Relaxed structures: Cs2AcLaS4

One point defect at a time was put into Cs2AcLaS4: Cs vacancy (site 1 of 2); Ac vacancy; La-on-Ac antisite. The perfect cell has 32 atoms. Its lattice was held, and the atoms relaxed.

Cs2AcLaS4 (P2/m), relaxed in r2SCAN (VASP):
{"group": "P2/m", "cell": {"a": 7.633, "b": 4.406, "c": 8.493, "beta": 107.42}, "sites": [["Ac", "1g", 0.5, 0, 0.5], ["Cs", "1a", 0, 0, 0], ["Cs", "1e", 0.5, 0.5, 0], ["La", "1f", 0, 0.5, 0.5], ["S", "2m", 0.2229, 0, 0.6883], ["S", "2n", 0.2626, 0.5, 0.3084]]}

Cs2AcLaS4 (P2/m), relaxed in PBEsol (VASP):
{"group": "P2/m", "cell": {"a": 7.546, "b": 4.355, "c": 8.339, "beta": 107.54}, "sites": [["Ac", "1g", 0.5, 0, 0.5], ["Cs", "1a", 0, 0, 0], ["Cs", "1e", 0.5, 0.5, 0], ["La", "1f", 0, 0.5, 0.5], ["S", "2m", 0.223, 0, 0.6892], ["S", "2n", 0.262, 0.5, 0.3073]]}

A neutral Cs vacancy (site 1 of 2) in Cs2AcLaS4 (P2/m), 32-atom cell, spin-polarized, relaxed in r2SCAN (VASP):
{"group": "C2/m", "cell": {"a": 15.267, "b": 17.625, "c": 9.57, "beta": 122.14}, "sites": [["Ac", "2c", 0, 0, 0.5], ["Ac", "2d", 0, 0.5, 0.5], ["Ac", "4h", 0, 0.2513, 0.5], ["Cs", "2b", 0, 0.5, 0], ["Cs", "4g", 0, 0.2436, 0], ["Cs", "8j", 0.2408, 0.1216, 0.9993], ["La", "8j", 0.2497, 0.1251, 0.5017], ["S", "4i", 0.2289, 0.5, 0.6806], ["S", "4i", 0.2329, 0, 0.6895], ["S", "8j", 0.0215, 0.3752, 0.306], ["S", "8j", 0.0258, 0.1263, 0.3164], ["S", "8j", 0.2327, 0.2505, 0.6885]]}

A neutral Cs vacancy (site 1 of 2) in Cs2AcLaS4 (P2/m), 32-atom cell, spin-polarized, relaxed in PBEsol (VASP):
{"group": "C2/m", "cell": {"a": 15.092, "b": 17.421, "c": 9.411, "beta": 122.33}, "sites": [["Ac", "2c", 0, 0, 0.5], ["Ac", "2d", 0, 0.5, 0.5], ["Ac", "4h", 0, 0.2512, 0.5], ["Cs", "2b", 0, 0.5, 0], ["Cs", "4g", 0, 0.2435, 0], ["Cs", "8j", 0.2407, 0.1214, 0.9997], ["La", "8j", 0.2499, 0.1249, 0.5016], ["S", "4i", 0.2293, 0.5, 0.6809], ["S", "4i", 0.2333, 0, 0.6907], ["S", "8j", 0.0213, 0.3752, 0.3045], ["S", "8j", 0.0256, 0.1263, 0.3154], ["S", "8j", 0.2332, 0.2506, 0.6897]]}

A neutral Ac vacancy in Cs2AcLaS4 (P2/m), 32-atom cell, spin-polarized, relaxed in r2SCAN (VASP):
{"group": "C2/m", "cell": {"a": 15.267, "b": 17.625, "c": 9.57, "beta": 122.14}, "sites": [["Ac", "2d", 0, 0.5, 0.5], ["Ac", "4h", 0, 0.247, 0.5], ["Cs", "2a", 0, 0, 0], ["Cs", "2b", 0, 0.5, 0], ["Cs", "4g", 0, 0.255, 0], ["Cs", "8j", 0.2441, 0.1228, 0.9924], ["La", "8j", 0.2489, 0.3741, 0.5039], ["S", "4i", 0.2319, 0.5, 0.6906], ["S", "4i", 0.2444, 0, 0.6902], ["S", "8j", 0.0211, 0.3745, 0.3081], ["S", "8j", 0.0287, 0.1314, 0.301], ["S", "8j", 0.2327, 0.2488, 0.6904]]}

A neutral Ac vacancy in Cs2AcLaS4 (P2/m), 32-atom cell, spin-polarized, relaxed in PBEsol (VASP):
{"group": "C2/m", "cell": {"a": 15.092, "b": 17.421, "c": 9.411, "beta": 122.33}, "sites": [["Ac", "2d", 0, 0.5, 0.5], ["Ac", "4h", 0, 0.2465, 0.5], ["Cs", "2a", 0, 0, 0], ["Cs", "2b", 0, 0.5, 0], ["Cs", "4g", 0, 0.2583, 0], ["Cs", "8j", 0.243, 0.1225, 0.9912], ["La", "8j", 0.2495, 0.3751, 0.5022], ["S", "4i", 0.2323, 0.5, 0.691], ["S", "4i", 0.2485, 0.5, 0.3016], ["S", "8j", 0.0203, 0.3746, 0.3084], ["S", "8j", 0.0287, 0.135, 0.2945], ["S", "8j", 0.2327, 0.249, 0.6905]]}

A neutral La-on-Ac antisite in Cs2AcLaS4 (P2/m), 32-atom cell, relaxed in r2SCAN (VASP):
{"group": "C2/m", "cell": {"a": 15.267, "b": 17.625, "c": 9.57, "beta": 122.14}, "sites": [["Ac", "2d", 0, 0.5, 0.5], ["Ac", "4h", 0, 0.2492, 0.5], ["Cs", "2a", 0, 0, 0], ["Cs", "2b", 0, 0.5, 0], ["Cs", "4g", 0, 0.2481, 0], ["Cs", "8j", 0.2496, 0.1245, 0.9991], ["La", "2c", 0, 0, 0.5], ["La", "8j", 0.249, 0.1245, 0.5006], ["S", "4i", 0.2277, 0, 0.6854], ["S", "4i", 0.2327, 0.5, 0.6876], ["S", "8j", 0.022, 0.122, 0.3123], ["S", "8j", 0.0233, 0.3747, 0.3083], ["S", "8j", 0.233, 0.2504, 0.6882]]}

A neutral La-on-Ac antisite in Cs2AcLaS4 (P2/m), 32-atom cell, relaxed in PBEsol (VASP):
{"group": "C2/m", "cell": {"a": 15.092, "b": 17.421, "c": 9.411, "beta": 122.33}, "sites": [["Ac", "2d", 0, 0.5, 0.5], ["Ac", "4h", 0, 0.2492, 0.5], ["Cs", "2a", 0, 0, 0], ["Cs", "2b", 0, 0.5, 0], ["Cs", "4g", 0, 0.2479, 0], ["Cs", "8j", 0.2495, 0.1245, 0.9988], ["La", "2c", 0, 0, 0.5], ["La", "8j", 0.249, 0.1245, 0.5006], ["S", "4i", 0.228, 0, 0.6862], ["S", "4i", 0.2331, 0.5, 0.6885], ["S", "8j", 0.0217, 0.1219, 0.3112], ["S", "8j", 0.023, 0.3747, 0.3071], ["S", "8j", 0.2334, 0.2505, 0.6891]]}
